Relaxed structures: Cu7Al

One point defect at a time was put into Cu7Al: Al vacancy; Cu vacancy (next to 12 Cu); H interstitial. The perfect cell has 32 atoms. Its lattice was held, and the atoms relaxed.

Cu7Al (Fm-3m), relaxed in r2SCAN+D3(BJ):
{"group": "Fm-3m", "cell": {"a": 7.168}, "sites": [["Al", "4b", 0, 0, 0.5], ["Cu", "4a", 0, 0, 0], ["Cu", "24d", 0, 0.25, 0.25]]}

A neutral Al vacancy in Cu7Al (Fm-3m), 32-atom cell, relaxed in r2SCAN:
{"group": "Pm-3m", "cell": {"a": 7.224}, "sites": [["Al", "3d", 0, 0, 0.5], ["Cu", "1a", 0, 0, 0], ["Cu", "3c", 0, 0.5, 0.5], ["Cu", "12i", 0, 0.2511, 0.2511], ["Cu", "12j", 0.2538, 0.2538, 0.5]]}

A neutral Al vacancy in Cu7Al (Fm-3m), 32-atom cell, relaxed in PBEsol:
{"group": "Pm-3m", "cell": {"a": 7.2}, "sites": [["Al", "3d", 0, 0, 0.5], ["Cu", "1a", 0, 0, 0], ["Cu", "3c", 0, 0.5, 0.5], ["Cu", "12i", 0, 0.2511, 0.2511], ["Cu", "12j", 0.2541, 0.2541, 0.5]]}

A neutral Al vacancy in Cu7Al (Fm-3m), 32-atom cell, relaxed in r2SCAN+D3(BJ):
{"group": "Pm-3m", "cell": {"a": 7.168}, "sites": [["Al", "3d", 0, 0, 0.5], ["Cu", "1a", 0, 0, 0], ["Cu", "3c", 0, 0.5, 0.5], ["Cu", "12i", 0, 0.2511, 0.2511], ["Cu", "12j", 0.2542, 0.2542, 0.5]]}

A neutral Cu vacancy (next to 12 Cu) in Cu7Al (Fm-3m), 32-atom cell, relaxed in r2SCAN:
{"group": "Pm-3m", "cell": {"a": 7.224}, "sites": [["Al", "1b", 0.5, 0.5, 0.5], ["Al", "3d", 0, 0, 0.5], ["Cu", "3c", 0, 0.5, 0.5], ["Cu", "12i", 0, 0.2474, 0.2474], ["Cu", "12j", 0.2497, 0.2497, 0.5]]}

A neutral Cu vacancy (next to 12 Cu) in Cu7Al (Fm-3m), 32-atom cell, relaxed in PBEsol:
{"group": "Pm-3m", "cell": {"a": 7.2}, "sites": [["Al", "1b", 0.5, 0.5, 0.5], ["Al", "3d", 0, 0, 0.5], ["Cu", "3c", 0, 0.5, 0.5], ["Cu", "12i", 0, 0.2472, 0.2472], ["Cu", "12j", 0.2496, 0.2496, 0.5]]}

A neutral Cu vacancy (next to 12 Cu) in Cu7Al (Fm-3m), 32-atom cell, relaxed in r2SCAN+D3(BJ):
{"group": "Pm-3m", "cell": {"a": 7.168}, "sites": [["Al", "1b", 0.5, 0.5, 0.5], ["Al", "3d", 0, 0, 0.5], ["Cu", "3c", 0, 0.5, 0.5], ["Cu", "12i", 0, 0.2469, 0.2469], ["Cu", "12j", 0.2496, 0.2496, 0.5]]}

A neutral H interstitial in Cu7Al (Fm-3m), 32-atom cell, relaxed in r2SCAN:
{"group": "P-43m", "cell": {"a": 7.224}, "sites": [["Al", "4e", 0.2482, 0.2482, 0.2482], ["Cu", "4e", 0.2491, 0.2491, 0.7509], ["Cu", "6f", 0, 0, 0.2496], ["Cu", "6g", 0.2442, 0.5, 0.5], ["Cu", "12h", 0, 0.249, 0.5], ["H", "1b", 0.5, 0.5, 0.5]]}

A neutral H interstitial in Cu7Al (Fm-3m), 32-atom cell, relaxed in PBEsol:
{"group": "P-43m", "cell": {"a": 7.2}, "sites": [["Al", "4e", 0.2483, 0.2483, 0.2483], ["Cu", "4e", 0.2492, 0.2492, 0.7508], ["Cu", "6f", 0, 0, 0.2496], ["Cu", "6g", 0.2442, 0.5, 0.5], ["Cu", "12h", 0, 0.249, 0.5], ["H", "1b", 0.5, 0.5, 0.5]]}

A neutral H interstitial in Cu7Al (Fm-3m), 32-atom cell, relaxed in r2SCAN+D3(BJ):
{"group": "P-43m", "cell": {"a": 7.168}, "sites": [["Al", "4e", 0.2483, 0.2483, 0.2483], ["Cu", "4e", 0.2492, 0.2492, 0.7508], ["Cu", "6f", 0, 0, 0.2495], ["Cu", "6g", 0.2442, 0.5, 0.5], ["Cu", "12h", 0, 0.249, 0.5], ["H", "1b", 0.5, 0.5, 0.5]]}
